Crystal record: Ba2GeO2Te2 (P21/m)

The starting structure is a calculated one from the Open Quantum Materials Database.

How was it computed?
Structure relaxed by PBEsol in our DFT code. Also run on that structure: the hybrid HSE06 (our DFT code), r2SCAN (GPAW) and mTASK (VASP).

Computing times, on virtual CPUs of a shared AMD EPYC server
Method | k-points | One run
PBEsol (our DFT code) | 4×4×3 | 56 s on 1 CPU
r2SCAN (GPAW) | 4×4×3 | not given
mTASK (VASP) | 4×4×3 | not given
HSE06 (our DFT code) | 3×3×2 | 39 s on 2 CPUs
HSE12s (VASP) | 3×3×2 | not given
One run is the wall time to compute the 14-atom cell from scratch, at fixed geometry with those k-points, plus any analysis of its bands, orbitals and charges, which differs between methods. Semilocal runs correct the energies, forces and stresses of HSE06 (our DFT code) and HSE12s (VASP) for a coarse k-mesh, and a single run's time leaves them out.

Spin-orbit coupling is left out of the properties listed below, though the crystal holds Te. mTASK is a more strongly nonlocal form of the meta-GGA TASK, made for the gaps of low-dimensional materials. The HSE06 k-mesh is coarse, which can put its gap about 0.05 eV off.

Where are the atoms?
Monoclinic, P21/m (No. 11), with a = 7.081 Å, b = 6.376 Å, c = 8.173 Å, β = 106.1°
O 4f (0.059, 0.030, 0.273)
Ge 2e (0.226, 1/4, 0.310)
Te 2e (0.393, 1/4, 0.629), 2e (0.382, 1/4, 0.064)
Ba 2e (0.151, 3/4, 0.056), 2e (0.175, 3/4, 0.543)

Ba has 4 O at 2.72 to 3.03 Å; Ge has 2 O at 1.80 and 2 Te at 2.55 Å.

What does the calculation predict?
Property | Method and value
Band gap (eV) | PBEsol gives 0.71, HSE06 gives 1.50, r2SCAN gives 1.02, mTASK gives 1.65
Formation energy (eV/atom) | PBEsol gives −1.766
Volume per atom (Å³) | PBEsol gives 25.32
Bulk modulus (GPa) | PBEsol gives 39
Harmonic-mean electron mass (m_e) | PBEsol gives 0.233, HSE06 gives 0.242, r2SCAN gives 0.241, mTASK gives 0.252
Shear modulus (GPa) | PBEsol gives 21
Debye temperature from elasticity (K) | PBEsol gives 212

In PBEsol the gap is nearly direct; the valence edge is mainly Te p. The machine-learned potential SevenNet-l3i5 has no result, as it relaxes the parent to another structure.

What is known of its stability?
At 0 K, PBEsol finds no imaginary vibration at the zone centre.